Sc5P4As (Immm)

This crystal was modelled from La5P4As (Immm) by replacing La by Sc.

Our DFT code relaxed the cell in r2SCAN, with our DFT code's soft PAW datasets, plane waves to 500 eV, Gaussian smearing of 0.1 eV. A copy was also relaxed with PBEsol (our DFT code) and the machine-learned potential SevenNet-l3i5.

Computing times, on virtual CPUs of a shared AMD EPYC server
Method | k-points | One run
r2SCAN (our DFT code) | 8×8×8 | 83 s on 1 CPU
PBEsol (our DFT code) | 8×8×8 | 50 s on 1 CPU
MS0 (VASP) | 8×8×8 | not given
r2SCAN+D3(BJ)-ATM (our DFT code) | 8×8×8 | 52 s on 1 CPU
HSE06 (our DFT code) | 8×8×8 | 44 s on 12 CPUs
SevenNet-l3i5 | n/a | under 1 s on 1 CPU
One run is the wall time to compute the 10-atom cell from scratch, at fixed geometry with those k-points, plus any analysis of its bands, orbitals and charges, which differs between methods.

The formation energy's elemental references include orthorhombic P. The density of states is a broadened average over interpolated bands, and can be 20% or more from the value at the Fermi level itself.

{"space_group": "Immm (No. 71)", "abc_angstrom": [3.78, 5.351, 18.928], "angles": [90, 90, 90], "sites": [["P", "4j", 0.5, 0, 0.1003], ["P", "4j", 0, 0.5, 0.2012], ["As", "2d", 0, 0.5, 0], ["Sc", "2a", 0, 0, 0], ["Sc", "4i", 0, 0, 0.1996], ["Sc", "4i", 0, 0, 0.3968]]}

Property | Method and value
Formation energy (eV/atom) | r2SCAN gives −1.690, PBEsol gives −1.527, SevenNet-l3i5 gives −1.478
Volume per atom (Å³) | r2SCAN gives 19.14, PBEsol gives 18.42, SevenNet-l3i5 gives 19.19
Bulk modulus (GPa) | PBEsol gives 102, SevenNet-l3i5 gives 92
Density of states within 0.4 eV of E_F (states/eV per atom) | r2SCAN gives 0.11, PBEsol gives 0.15
Shear modulus (GPa) | PBEsol gives 64, SevenNet-l3i5 gives 34
Debye temperature from elasticity (K) | PBEsol gives 513, SevenNet-l3i5 gives 382

It has no band gap in r2SCAN, and the states at the Fermi level are mainly Sc d and P p. It has none in HSE06 either.

At 0 K, r2SCAN finds no imaginary vibration at the zone centre.